Relaxed structures from a DFT study of C on S's site in MoS2 (R3m)

They can include metastable forms and reference structures, such as a clean host or a free molecule. Learned potentials proposed many of the starting structures, and made any amorphous part.

A periodic cell (CMo16S31, charge -2), relaxed in DD-RSH-CAM:
48
Lattice="6.3508 -3.6667 -6.1949 0 7.3333 -6.1949 6.3508 3.6667 6.1949" pbc="T T T"
S 6.351 -1.822 -7.749
S 4.799 0.961 -7.743
S 7.904 0.96 -7.742
S 3.215 3.677 -7.739
S 9.488 3.676 -7.74
S 4.774 6.37 -7.744
S 7.929 6.37 -7.744
C 6.352 3.667 -7.226
Mo 6.352 1.919 -6.167
Mo 4.868 4.52 -6.19
Mo 7.838 4.52 -6.188
Mo 6.352 7.317 -6.214
S 6.352 -1.832 -4.683
S 4.762 0.922 -4.667
S 7.942 0.922 -4.667
S 3.18 3.669 -4.681
S 9.525 3.669 -4.681
S 1.583 6.421 -4.681
S 4.764 6.404 -4.681
S 7.94 6.404 -4.681
S 11.12 6.421 -4.682
S 6.353 3.656 -4.494
S 1.592 -0.915 -1.556
S 3.169 1.834 -1.561
S 6.351 1.811 -1.562
S 9.534 1.835 -1.561
S 4.752 4.59 -1.559
S 7.951 4.59 -1.559
S 6.352 7.331 -1.568
Mo 3.165 -0.003 -0.021
Mo 9.539 -0.003 -0.021
Mo 4.765 2.746 -0.035
Mo 7.939 2.746 -0.035
Mo 1.584 2.758 -0.02
Mo 11.121 2.759 -0.02
Mo 3.17 5.5 -0.018
Mo 6.353 5.498 -0.032
Mo 9.535 5.5 -0.018
Mo 4.779 8.254 -0.02
Mo 7.926 8.255 -0.02
S 3.177 1.836 1.503
S 6.352 1.828 1.504
S 9.527 1.836 1.503
S 4.765 4.579 1.504
S 7.939 4.579 1.504
S 6.352 7.323 1.517
S 4.76 2.752 4.639
Mo 6.352 3.667 6.169
